Relaxed structures: FePt2Ni2

In FePt2Ni2, a fraction x of the Fe atoms was replaced by Mn. Every composition used one cell of 10 atoms with 2 of these sites, and the atoms and the lattice relaxed.

FePt2Ni2 (C2/m), spin-polarized, relaxed in r2SCAN:
{"group": "C2/m", "cell": {"a": 4.637, "b": 2.679, "c": 10.63, "beta": 98.4}, "sites": [["Fe", "2d", 0, 0.5, 0.5], ["Ni", "4i", 0.1074, 0, 0.3214], ["Pt", "4i", 0.2059, 0.5, 0.1168]]}

FePt2Ni2 (C2/m), spin-polarized, relaxed in PBEsol:
{"group": "C2/m", "cell": {"a": 4.582, "b": 2.647, "c": 10.637, "beta": 98.2}, "sites": [["Fe", "2d", 0, 0.5, 0.5], ["Ni", "4i", 0.107, 0, 0.3193], ["Pt", "4i", 0.2062, 0.5, 0.1157]]}

FePt2Ni2 (C2/m), spin-polarized, relaxed in r2SCAN+rVV10:
{"group": "C2/m", "cell": {"a": 4.619, "b": 2.669, "c": 10.591, "beta": 98.39}, "sites": [["Fe", "2d", 0, 0.5, 0.5], ["Ni", "4i", 0.1073, 0, 0.3209], ["Pt", "4i", 0.2058, 0.5, 0.1165]]}

FePt2Ni2 (C2/m), spin-polarized, relaxed in HISS:
{"group": "C2/m", "cell": {"a": 4.687, "b": 2.71, "c": 10.696, "beta": 98.48}, "sites": [["Fe", "2d", 0, 0.5, 0.5], ["Ni", "4i", 0.1049, 0, 0.317], ["Pt", "4i", 0.203, 0.5, 0.1151]]}

MnFePt4Ni4 (P2/m), spin-polarized, not the ground state, relaxed in PBEsol:
{"group": "P2/m", "cell": {"a": 4.602, "b": 2.658, "c": 10.614, "beta": 98.13}, "sites": [["Fe", "1g", 0.5, 0, 0.5], ["Mn", "1f", 0, 0.5, 0.5], ["Ni", "2m", 0.1078, 0, 0.3189], ["Ni", "2n", 0.3979, 0.5, 0.6807], ["Pt", "2m", 0.2948, 0, 0.8839], ["Pt", "2n", 0.2048, 0.5, 0.1145]]}

MnFePt4Ni4 (P2/m), spin-polarized, not the ground state, relaxed in r2SCAN+rVV10:
{"group": "P2/m", "cell": {"a": 4.661, "b": 2.685, "c": 10.586, "beta": 98.47}, "sites": [["Fe", "1g", 0.5, 0, 0.5], ["Mn", "1f", 0, 0.5, 0.5], ["Ni", "2m", 0.1185, 0, 0.3172], ["Ni", "2n", 0.4013, 0.5, 0.68], ["Pt", "2m", 0.2926, 0, 0.8829], ["Pt", "2n", 0.2064, 0.5, 0.1138]]}

MnFePt4Ni4 (P2/m), spin-polarized, not the ground state, relaxed in HSE06:
{"group": "P2/m", "cell": {"a": 4.735, "b": 2.703, "c": 10.731, "beta": 98.22}, "sites": [["Fe", "1g", 0.5, 0, 0.5], ["Mn", "1f", 0, 0.5, 0.5], ["Ni", "2m", 0.1249, 0, 0.3119], ["Ni", "2n", 0.4022, 0.5, 0.6832], ["Pt", "2m", 0.2912, 0, 0.8833], ["Pt", "2n", 0.2079, 0.5, 0.1109]]}

MnPt2Ni2 (C2/m), spin-polarized, relaxed in r2SCAN:
{"group": "C2/m", "cell": {"a": 4.678, "b": 2.702, "c": 10.705, "beta": 98.37}, "sites": [["Mn", "2d", 0, 0.5, 0.5], ["Ni", "4i", 0.1054, 0, 0.3152], ["Pt", "4i", 0.2054, 0.5, 0.1144]]}

MnPt2Ni2 (C2/m), spin-polarized, relaxed in PBEsol:
{"group": "C2/m", "cell": {"a": 4.624, "b": 2.673, "c": 10.528, "beta": 98.31}, "sites": [["Mn", "2d", 0, 0.5, 0.5], ["Ni", "4i", 0.1069, 0, 0.3205], ["Pt", "4i", 0.2055, 0.5, 0.1155]]}

MnPt2Ni2 (C2/m), spin-polarized, relaxed in r2SCAN+rVV10:
{"group": "C2/m", "cell": {"a": 4.661, "b": 2.693, "c": 10.661, "beta": 98.37}, "sites": [["Mn", "2d", 0, 0.5, 0.5], ["Ni", "4i", 0.1053, 0, 0.3151], ["Pt", "4i", 0.2053, 0.5, 0.1142]]}
